Relaxed structures: Cs3Bi2Br9

In Cs3Bi2Br9, one Br atom in 18 (next to 1 Bi) was replaced by Cl or I. All runs used one cell of 28 atoms, in which the atoms and the lattice relaxed.

Cs3Bi2Br9 (P-3m1), relaxed in vdW-DF (SIESTA):
{"group": "P-3m1", "cell": {"a": 8.207, "c": 10.152}, "sites": [["Bi", "2d", "1/3", "2/3", 0.1914], ["Br", "3e", 0, 0.5, 0], ["Br", "6i", 0.1657, 0.3314, 0.3383], ["Cs", "1a", 0, 0, 0], ["Cs", "2d", "1/3", "2/3", 0.6668]]}

Cl substituting for Br (next to 1 Bi) in Cs3Bi2Br9 (P-3m1), 1 in 18, relaxed in r2SCAN (VASP):
28
Lattice="8.004 -0.0121 -0.048 -4.0125 6.9256 0.048 -0.1189 0.0687 20.0063" pbc="T T T"
Cs -3.897 6.859 0.053
Br -1.722 3.325 0.22
Br 0.251 6.742 0.22
Bi 4.053 2.269 1.875
Br 1.933 1.198 3.253
Br 3.92 4.641 3.253
Cs 0.011 4.603 3.486
Br 5.924 1.189 3.551
Cl -1.794 5.645 6.41
Cs 3.933 2.338 6.517
Br 0.064 2.274 6.802
Br 2.054 5.722 6.802
Bi -0.119 4.678 8.119
Br 3.612 0.246 9.719
Br 5.585 3.663 9.719
Cs 7.798 0.107 9.988
Br 1.569 3.703 10.412
Bi 3.844 2.39 11.815
Br 5.955 1.171 13.1
Br 1.997 1.144 13.416
Br 3.999 4.612 13.416
Cs -0.156 4.699 13.53
Cs 3.937 2.336 16.509
Br -0.191 2.404 16.589
Br 1.814 5.877 16.589
Br -2.161 5.857 16.879
Bi -0.057 4.642 18.172
Br 2.178 3.351 19.667

Cl substituting for Br (next to 1 Bi) in Cs3Bi2Br9 (P-3m1), 1 in 18, relaxed in PBEsol (VASP):
28
Lattice="7.8873 -0.0071 -0.0298 -3.9498 6.827 0.0298 -0.0733 0.0423 19.7574" pbc="T T T"
Cs 7.882 -0.004 -0.005
Br 1.903 3.448 0.117
Bi 3.948 2.267 1.878
Br 5.973 1.098 3.312
Br 1.975 1.098 3.358
Cs 0.073 4.505 3.416
Br 3.974 4.561 3.358
Cl -1.684 5.519 6.28
Cs 4.021 2.225 6.397
Br 0.148 2.166 6.705
Br 2.136 5.609 6.705
Bi -0.035 4.567 8.016
Br 3.594 0.232 9.567
Br 5.534 3.592 9.567
Cs 7.75 0.072 9.876
Br 1.577 3.636 10.334
Bi 3.856 2.32 11.672
Br 5.961 1.105 12.957
Br 2.022 1.08 13.275
Br 4.013 4.529 13.275
Cs -0.064 4.584 13.423
Br -0.066 2.28 16.44
Cs 3.901 2.294 16.364
Br -2.075 5.744 16.448
Br 1.93 5.738 16.44
Bi -0.081 4.593 17.913
Br 3.826 0.081 19.698
Br 5.781 3.466 19.698

Cl substituting for Br (next to 1 Bi) in Cs3Bi2Br9 (P-3m1), 1 in 18, relaxed in vdW-DF (SIESTA):
28
Lattice="8.1448 0.0024 -0.0726 -4.0703 7.0548 0.0726 -0.1796 0.1037 20.4745" pbc="T T T"
Cs -3.918 6.967 0.072
Br -1.65 3.337 0.304
Br 0.36 6.817 0.304
Bi 4.123 2.325 1.918
Br 1.905 1.246 3.286
Br 3.948 4.784 3.286
Cs -0.004 4.707 3.586
Br 6.003 1.239 3.702
Cl -1.852 5.774 6.525
Cs 3.984 2.405 6.661
Br 0.089 2.293 7.002
Br 2.133 5.834 7.002
Bi -0.136 4.783 8.311
Br 3.578 0.314 9.888
Br 5.592 3.801 9.888
Cs 7.886 0.152 10.188
Br 1.494 3.842 10.732
Bi 3.881 2.464 12.08
Br 6.062 1.205 13.355
Br 1.997 1.177 13.738
Br 4.054 4.739 13.738
Cs -0.21 4.826 13.864
Cs 3.982 2.406 16.867
Br -0.266 2.479 16.958
Br 1.794 6.048 16.958
Br -2.283 6.023 17.338
Bi -0.098 4.762 18.608
Br 2.26 3.4 20.01

I substituting for Br (next to 1 Bi) in Cs3Bi2Br9 (P-3m1), 1 in 18, relaxed in r2SCAN (VASP):
28
Lattice="8.0629 0.002 -0.0023 -4.0297 6.9837 0.0023 -0.0056 0.0032 20.0118" pbc="T T T"
Br -1.931 3.454 0.048
Br 0.076 6.931 0.048
Bi 4.031 2.33 1.844
Br 1.977 1.208 3.282
Br 3.975 4.669 3.282
Br 5.992 1.198 3.382
Cs -0.015 4.666 3.354
Cs 4.009 2.343 6.522
Br -0.111 2.423 6.568
Br 1.879 5.87 6.568
I -2.227 5.943 6.766
Bi 0.025 4.643 8.156
Br 2.249 3.359 9.726
Br -1.785 3.391 10.215
Br 0.204 6.836 10.215
Cs -4.017 6.977 10.219
Bi 4.053 2.317 11.883
Br 1.967 1.229 13.316
Br 3.953 4.668 13.316
Br 5.956 1.219 13.521
Cs -0.043 4.682 13.457
Br -0.033 2.361 16.624
Cs 3.992 2.352 16.601
Br 1.972 5.833 16.624
Br -2.034 5.831 16.687
Bi 0.001 4.656 18.116
Br 2.103 3.443 19.851
Cs -4.017 6.977 19.983

I substituting for Br (next to 1 Bi) in Cs3Bi2Br9 (P-3m1), 1 in 18, relaxed in PBEsol (VASP):
28
Lattice="7.9133 0.0135 -0.0129 -3.945 6.8598 0.0129 -0.0317 0.0183 19.8891" pbc="T T T"
Br -1.782 3.357 0.141
Br 0.17 6.738 0.141
Bi 3.969 2.291 1.815
Br 1.889 1.196 3.237
Br 3.877 4.64 3.237
Br 5.886 1.184 3.409
Cs -0.064 4.619 3.408
Cs 3.872 2.347 6.339
Br -0.177 2.398 6.492
Br 1.803 5.827 6.492
I -2.264 5.889 6.808
Bi 0.013 4.575 8.124
Br 2.289 3.261 9.536
Br -1.661 3.315 10.248
Br 0.267 6.654 10.248
Cs -3.926 6.849 10.217
Bi 3.972 2.289 11.782
Br 1.872 1.23 13.216
Br 3.839 4.637 13.216
Br 5.833 1.214 13.47
Cs -0.096 4.637 13.452
Cs 3.861 2.353 16.385
Br -0.093 2.325 16.491
Br 1.909 5.791 16.491
Br -2.074 5.779 16.645
Bi -0.011 4.589 18.016
Br 2.158 3.336 19.574
Cs -3.936 6.855 19.869
